Relaxed structures: W2SeTe3

One point defect at a time was put into W2SeTe3: Te-on-Se antisite; Te vacancy (site 3 of 3); W vacancy (next to 3 Se and 3 Te). The perfect cell has 24 atoms. Its lattice was held, and the atoms relaxed.

A neutral Te-on-Se antisite in W2SeTe3 (P3m1), 24-atom cell, relaxed in rev-vdW-DF2 (VASP):
{"group": "P3m1", "cell": {"a": 6.952, "c": 13.857}, "sites": [["Se", "3d", 0.0005, 0.5002, 0.126], ["Te", "1a", 0, 0, 0.1122], ["Te", "1a", 0, 0, 0.3732], ["Te", "1b", "1/3", "2/3", 0.6191], ["Te", "1b", "1/3", "2/3", 0.8864], ["Te", "3d", 0.0012, 0.5006, 0.3779], ["Te", "3d", 0.3328, 0.1664, 0.6196], ["Te", "3d", 0.3348, 0.1674, 0.8856], ["W", "1a", 0, 0, 0.7531], ["W", "1b", "1/3", "2/3", 0.2429], ["W", "3d", 0.0009, 0.5004, 0.7524], ["W", "3d", 0.3405, 0.1703, 0.2429]]}

A neutral Te vacancy (site 3 of 3) in W2SeTe3 (P3m1), 24-atom cell, relaxed in rev-vdW-DF2 (VASP):
{"group": "P3m1", "cell": {"a": 6.952, "c": 13.857}, "sites": [["Se", "1c", "2/3", "1/3", 0.1243], ["Se", "3d", 0.1673, 0.3346, 0.1246], ["Te", "1a", 0, 0, 0.9018], ["Te", "1c", "2/3", "1/3", 0.3755], ["Te", "3d", 0.0011, 0.5005, 0.6217], ["Te", "3d", 0.0086, 0.5043, 0.8798], ["Te", "3d", 0.166, 0.3321, 0.375], ["W", "1a", 0, 0, 0.2401], ["W", "1c", "2/3", "1/3", 0.752], ["W", "3d", 0.1469, 0.2937, 0.7528], ["W", "3d", 0.5002, 0.0004, 0.2411]]}

A neutral W vacancy (next to 3 Se and 3 Te) in W2SeTe3 (P3m1), 24-atom cell, spin-polarized, relaxed in rev-vdW-DF2 (VASP):
{"group": "P3m1", "cell": {"a": 6.952, "c": 13.857}, "sites": [["Se", "1c", "2/3", "1/3", 0.1276], ["Se", "3d", 0.1598, 0.3196, 0.1223], ["Te", "1a", 0, 0, 0.6243], ["Te", "1a", 0, 0, 0.8885], ["Te", "1c", "2/3", "1/3", 0.355], ["Te", "3d", 0.0005, 0.5003, 0.8906], ["Te", "3d", 0.1687, 0.3374, 0.3785], ["Te", "3d", 0.5007, 0.0013, 0.6231], ["W", "1c", "2/3", "1/3", 0.7574], ["W", "3d", 0.036, 0.518, 0.2315], ["W", "3d", 0.1676, 0.3353, 0.7566]]}
